Computed properties of SrPbTiSnO6 (P4/nmm)

This crystal was derived from Ba2TiSnO6 (Fm-3m; itself made from BaTiO3 by substitution) by replacing Ba by Pb, then replacing 50% of the Pb by Sr in an ordered pattern, then rearranging the Ti and Sn atoms into a pattern of space group P4/nmm.

The geometry is from PBE (VASP, 520 eV cutoff) under symmetry constraints. Single-point runs followed with the hybrid HSEsol (VASP).

Computing times, on virtual CPUs of a shared server
Method | k-points | One run
PBE (VASP) | 4×4×3 | 5.4 min on 1 CPU
mBJ (VASP) | 4×4×3 | 15 min on 4 CPUs
HSEsol (VASP) | 2×2×2 | 5.7 min on 8 CPUs
One run is the wall time to compute the 20-atom cell from scratch, at fixed geometry with those k-points, plus any analysis of its bands, orbitals and charges, which differs between methods.

A machine-learned potential finds that this structure, once disturbed, distorts and gains at least 30 meV per atom. Spin-orbit coupling is left out of the properties listed below, though the crystal holds Pb.

The crystal is tetragonal (P4/nmm). Its primitive cell in extended XYZ format, in Å:
20
Lattice="4.0488 2.8629 -2.8629 -4.0488 2.8629 -2.8629 0 5.6903 5.6903" pbc="T T T"
O 0 7.174 -1.484
O 0 1.466 -1.466
O 0 1.512 1.442
O 0 7.111 1.316
O 2.024 5.743 -0.053
O -2.024 2.898 -2.898
O 0 4.311 1.379
O 0 4.329 -4.329
O 0 4.248 4.179
O 0 4.375 -1.421
O -2.024 5.743 -0.053
O 2.024 2.898 -2.898
Ti 0 2.88 2.81
Ti 0 5.743 -0.053
Sn 0 2.898 -2.898
Sn 0 0.035 -0.035
Sr 2.024 2.933 0.001
Sr -2.024 5.689 2.757
Pb 2.024 5.66 2.727
Pb -2.024 2.963 0.031

Method | Band gap (eV) | Formation energy (eV/atom) | Volume per atom (Å³)
PBE | 1.86 | −2.242 | 13.19
HSEsol | 3.26 | n/a | n/a

In PBE the gap is direct in this ordered cell; the valence edge is mainly O p; the conduction edge is mainly Ti d.

At 0 K, PBE finds it unstable, with imaginary vibration at the zone centre (down to 200i cm⁻¹). In PBE another ordering, of space group I-4m2, lies 11 meV/atom lower.